Tetragonal Mo4TaN4 from first principles

Mo4TaN4 was built from Ti4NbN4 (I4/m) by replacing Ti by Mo, then replacing Nb by Ta.

We optimised the atoms and lattice with plane-wave r2SCAN in our DFT code, keeping the symmetry. We then ran the hybrid HSE06 (our DFT code) and RPA@r2SCAN (VASP) on the result. For comparison we relaxed it with PBEsol (our DFT code).

Computing times, on virtual CPUs of a shared AMD EPYC server
Method | k-points | One run
r2SCAN (our DFT code) | 9×9×9 | 66 s on 1 CPU
r2SCAN (VASP) | 9×9×9 | not given
PBEsol (our DFT code) | 9×9×9 | 47 s on 1 CPU
r2SCAN+SOC (our DFT code) | 9×9×9 | 93 s on 2 CPUs
HSE06 (our DFT code) | 9×9×9 | 1.8 min on 8 CPUs
HSE12s (our DFT code) | 9×9×9 | 1.7 min on 8 CPUs
RPA@r2SCAN (VASP) | n/a | not given
PBEsol+DMFT (w2dynamics) | 10×10×10 | not given
One run is the wall time to compute the 9-atom cell from scratch, at fixed geometry with those k-points, plus any analysis of its bands, orbitals and charges, which differs between methods. The RPA's time for a cell covers about twenty starts of its program, on the primitive cell and several k-meshes, which count as one run. DMFT's k-points and times are for primitive cells, which can have fewer atoms, and one run covers its bands and all the iterations of its loop.

A machine-learned potential finds that this structure, once disturbed, distorts and gains at least 12 meV per atom. The RPA's numerical error is about 5 meV per atom in a crystal with a clear gap and 15 in one without, or at times three times that, so it doesn't resolve smaller differences. HSE06 tends to make a metal's bands too wide and its moments too large, so a GGA is often nearer to measurement. The density of states is a broadened average over interpolated bands, and can be 20% or more from the value at the Fermi level itself.

{"space_group": "I4/m (No. 87)", "abc_angstrom": [6.759, 6.759, 4.271], "angles": [90, 90, 90], "sites": [["N", "8h", 0.3084, 0.0868, 0], ["Mo", "8h", 0.232, 0.4022, 0], ["Ta", "2a", 0, 0, 0]]}

At 0 K, PBEsol finds it unstable, with imaginary vibration at the zone centre (down to 133i cm⁻¹).

Property | Method and value
Formation energy (eV/atom) | r2SCAN gives −0.508, PBEsol gives −0.556, RPA@r2SCAN gives −0.440
Volume per atom (Å³) | r2SCAN gives 10.84, PBEsol gives 10.62
Density of states at E_F (states/eV per atom) | r2SCAN gives 0.29, HSE06 gives 0.21, PBEsol gives 0.35
Highest phonon at Γ (cm⁻¹) | PBEsol gives 578

It has no band gap in r2SCAN, and the states at the Fermi level are mainly Mo d. It has none in HSE06 or HSE12s either. Dynamical mean-field theory (PBEsol+DMFT in w2dynamics; U = 3.7 eV and J = 0.53 eV on Mo d; a static U of 6 eV on N p) describes the paramagnet at 600 K. Such results depend on U and J, and some true Mott insulators stay metals. The paramagnet is a Fermi liquid. It has a mass enhancement of 1.1 and no large unscreened d moment.